LuNbO4 (Pmc21)

LuNbO4 was modelled from YNbO4 (Pmc21; itself made from ZrO2 by substitution) by replacing Y by Lu.

How was it computed?
We optimised the atoms and lattice with plane-wave PBE in VASP, keeping the symmetry. We then ran the hybrid HSE06@PBE (GPAW) on the result. For comparison we relaxed it with the machine-learned potential MACE-MPA-0.

Computing times, on virtual CPUs of a shared server
Method | k-points | One run
PBE (VASP) | 8×5×4 | not given
HSE06@PBE (GPAW) | 5×3×2 | 5.5 min on 4 CPUs
MACE-MPA-0 | n/a | under 1 s on 1 CPU
One run is the wall time to compute the 12-atom cell from scratch, at fixed geometry with those k-points, plus any analysis of its bands, orbitals and charges, which differs between methods.

In PBE, the conduction edge lies off the points of symmetry and was only roughly located, which at times puts the electron mass 10% or more off.

Where are the atoms?
The crystal is orthorhombic (Pmc21). Its primitive cell in POSCAR format:
LuNbO4
1.0
3.4163 0 0
0 5.5834 0
0 0 7.6709
O Lu Nb
8 2 2
Direct
0 0.8517 0.1103
0.5 0.8448 0.3559
0.5 0.1552 0.8559
0 0.1483 0.6103
0.5 0.3687 0.3858
0 0.4202 0.1405
0 0.5798 0.6405
0.5 0.6313 0.8858
0 0.887 0.8277
0 0.113 0.3277
0.5 0.387 0.6798
0.5 0.613 0.1798

Lu has 7 O at 2.18 to 2.28 Å; Nb has 7 O at 1.87 to 2.26 Å.

What is known of its stability?
At 0 K, MACE-MPA-0 finds it unstable, with imaginary vibration in a supercell of 24 atoms (down to 80i cm⁻¹).

What does the calculation predict?
Property | Method and value
Band gap (eV) | PBE gives 2.88, HSE06@PBE gives 5.11
Formation energy (eV/atom) | PBE gives −3.023, MACE-MPA-0 gives −3.192
Volume per atom (Å³) | PBE gives 12.19, MACE-MPA-0 gives 12.22
Bulk modulus (GPa) | MACE-MPA-0 gives 136
Harmonic-mean electron mass (m_e) | PBE gives 3.009

In PBE the valence edge is mainly O p; the conduction edge is mainly Nb d.

What has been measured?
A sample of this composition has been made, with a cell that fits C2/c (Fulle et al., 2016).